Relaxed structures: YbCdGe

One point defect at a time was put into YbCdGe: Cd-on-Ge antisite (next to 6 Cd and 3 Yb); Yb-on-Cd antisite. The perfect cell has 27 atoms. Its lattice was held, and the atoms relaxed.

YbCdGe (P31m), relaxed in PBEsol:
{"group": "P31m", "cell": {"a": 7.168, "c": 4.345}, "sites": [["Cd", "3c", 0, 0.7484, 0.4999], ["Ge", "1a", 0, 0, 0.9998], ["Ge", "2b", "1/3", "2/3", 0.5001], ["Yb", "3c", 0, 0.4169, 0.0001]]}

A neutral Cd-on-Ge antisite (next to 6 Cd and 3 Yb) in YbCdGe (P31m), 27-atom cell, relaxed in PBEsol:
{"group": "R3m", "cell": {"a": 12.415, "c": 13.035}, "sites": [["Cd", "3a", 0, 0, 0.0017], ["Cd", "9b", 0.0829, 0.1659, 0.4983], ["Cd", "9b", 0.0835, 0.167, 0.8373], ["Cd", "9b", 0.0844, 0.1688, 0.1647], ["Ge", "3a", 0, 0, 0.3313], ["Ge", "3a", 0, 0, 0.6676], ["Ge", "18c", 0.0003, 0.3323, 0.4999], ["Yb", "9b", 0.1901, 0.3802, 0.6675], ["Yb", "9b", 0.1927, 0.3854, 0.9993], ["Yb", "9b", 0.1939, 0.3878, 0.3329]]}

A neutral Yb-on-Cd antisite in YbCdGe (P31m), 27-atom cell, relaxed in PBEsol:
27
Lattice="7.1679 0 4.3449 -3.584 6.2076 4.3449 -3.584 -6.2076 4.3449" pbc="T T T"
Ge 0.029 0 0.056
Ge -0.008 0 4.323
Yb -1.503 -2.567 4.355
Yb 2.954 0 4.365
Yb -1.503 2.567 4.355
Cd -2.684 -4.635 6.509
Ge -0.005 -4.144 6.519
Ge -3.601 -2.068 6.521
Ge 3.567 -2.08 6.519
Cd 0.877 -1.56 6.515
Cd -1.825 0 6.519
Cd 5.346 0 6.509
Cd 0.877 1.56 6.515
Ge -3.601 2.068 6.521
Ge 3.567 2.08 6.519
Ge -0.005 4.144 6.519
Cd -2.684 4.635 6.509
Ge 0.027 0 8.645
Yb 2.097 -3.588 8.717
Yb -1.5 -2.622 8.655
Yb -4.192 0 8.688
Yb 2.995 0 8.674
Yb -1.5 2.622 8.655
Yb 2.097 3.588 8.717
Cd 0.936 -1.574 10.868
Yb -1.696 0 10.869
Cd 0.936 1.574 10.868
